Relaxed structures: NbRh2Al

The outermost plane of Al on both faces of a (110) film of NbRh2Al was replaced by Ga, Cd or Sn. The film has 16 atoms in its cell. They relaxed, at the in-plane lattice that an earlier step gave it.

A (110) film of NbRh2Al, about 8 Å thick, relaxed in PBEsol:
16
Lattice="6.9062 0 0 0 4.0631 0 0 0 19.0944" pbc="T T F"
Al 3.453 0 6.351
Rh 1.838 2.032 6.555
Rh 5.068 2.032 6.555
Nb 0 0 6.68
Rh 1.918 0 8.52
Rh 4.988 0 8.52
Al 3.453 2.032 8.478
Nb 0 2.032 8.599
Nb 0 0 10.496
Al 3.453 0 10.616
Rh 1.918 2.032 10.574
Rh 4.988 2.032 10.574
Nb 0 2.032 12.415
Rh 1.838 0 12.539
Rh 5.068 0 12.539
Al 3.453 2.032 12.744

A (110) film of NbRh2Al, about 8 Å thick, with Ga for the outermost Al, relaxed in PBEsol:
16
Lattice="6.9062 0 0 0 4.0631 0 0 0 19.3894" pbc="T T F"
Ga 3.453 0 6.408
Rh 1.849 2.032 6.717
Rh 5.057 2.032 6.717
Nb 0 0 6.823
Al 3.453 2.032 8.64
Rh 1.91 0 8.665
Rh 4.996 0 8.665
Nb 0 2.032 8.744
Nb 0 0 10.645
Al 3.453 0 10.75
Rh 1.91 2.032 10.724
Rh 4.996 2.032 10.724
Nb 0 2.032 12.566
Rh 1.849 0 12.673
Rh 5.057 0 12.673
Ga 3.453 2.032 12.982

A (110) film of NbRh2Al, about 8 Å thick, with Cd for the outermost Al, relaxed in PBEsol:
16
Lattice="6.9062 0 0 0 4.0631 0 0 0 19.3894" pbc="T T F"
Cd 3.453 0 6.072
Rh 1.693 2.032 6.703
Rh 5.213 2.032 6.703
Nb 0 0 6.838
Al 3.453 2.032 8.564
Rh 1.917 0 8.677
Rh 4.989 0 8.677
Nb 0 2.032 8.775
Nb 0 0 10.615
Rh 1.917 2.032 10.713
Rh 4.989 2.032 10.713
Al 3.453 0 10.826
Nb 0 2.032 12.551
Rh 1.693 0 12.686
Rh 5.213 0 12.686
Cd 3.453 2.032 13.317

A (110) film of NbRh2Al, about 8 Å thick, with Sn for the outermost Al, relaxed in PBEsol:
16
Lattice="6.9062 0 0 0 4.0631 0 0 0 19.3894" pbc="T T F"
Sn 3.453 0 6.14
Rh 1.804 2.032 6.715
Rh 5.102 2.032 6.715
Nb 0 0 6.834
Al 3.453 2.032 8.625
Rh 1.917 0 8.661
Rh 4.989 0 8.661
Nb 0 2.032 8.758
Nb 0 0 10.631
Rh 1.917 2.032 10.728
Rh 4.989 2.032 10.728
Al 3.453 0 10.764
Nb 0 2.032 12.556
Rh 1.804 0 12.675
Rh 5.102 0 12.675
Sn 3.453 2.032 13.249
